Relaxed structures: Cd2ZnSeSTe

One point defect at a time was put into Cd2ZnSeSTe: Zn vacancy (next to 2 S and 2 Te); Zn-on-Cd antisite (site 1 of 4). The perfect cell has 24 atoms. Its lattice was held, and the atoms relaxed.

A neutral Zn vacancy (next to 2 S and 2 Te) in Cd2ZnSeSTe (Pmm2), 24-atom cell, spin-polarized, relaxed in PBE (VASP):
23
Lattice="0 4.2842 4.3333 0 4.2842 -4.3333 -18.3343 -4.2842 0" pbc="T T T"
S -10.504 -0.075 -2.167
Te -16.972 -0.012 -2.167
Cd -15.092 2.142 -2.167
Cd -3.154 2.142 -2.167
S -4.597 4.291 -2.167
Te -7.942 2.142 -0.166
Se -13.533 -2.142 0.017
Cd -11.85 0 0
Cd -6.059 0 0
Zn -0.194 0 0
Se -13.533 2.142 -0.017
Se -1.543 2.142 -0.002
Cd -11.85 4.284 0
Cd -6.059 4.284 0
Zn -0.194 4.284 0
Se -1.543 6.426 0.002
Te -7.942 6.426 0.166
Te -16.972 0.012 2.167
S -10.504 0.075 2.167
Cd -15.047 2.142 2.167
Zn -9.506 2.142 2.167
Cd -3.141 2.142 2.167
S -4.597 4.278 2.167

A neutral Zn-on-Cd antisite (site 1 of 4) in Cd2ZnSeSTe (Pmm2), 24-atom cell, relaxed in PBE (VASP):
24
Lattice="0 4.2842 4.3333 0 4.2842 -4.3333 -18.3343 -4.2842 0" pbc="T T T"
S -4.685 4.284 -2.289
Te -17.014 0 -2.175
S -10.482 0 -2.182
Cd -15.157 2.142 -2.167
Zn -9.257 2.142 -2.167
Cd -3.208 2.142 -2.167
Se -13.56 -2.133 0
Cd -11.919 0 0
Zn -5.974 0 0
Zn -0.251 0 0
Te -7.707 2.042 0
Se -13.56 2.133 0
Se -1.605 2.158 0
Cd -11.953 4.284 0
Cd -6.018 4.284 0
Zn -0.217 4.284 0
Se -1.605 6.41 0
Te -7.707 6.526 0
Te -17.014 0 2.175
S -10.482 0 2.182
Cd -15.157 2.142 2.167
Zn -9.257 2.142 2.167
Cd -3.208 2.142 2.167
S -4.685 4.284 2.289
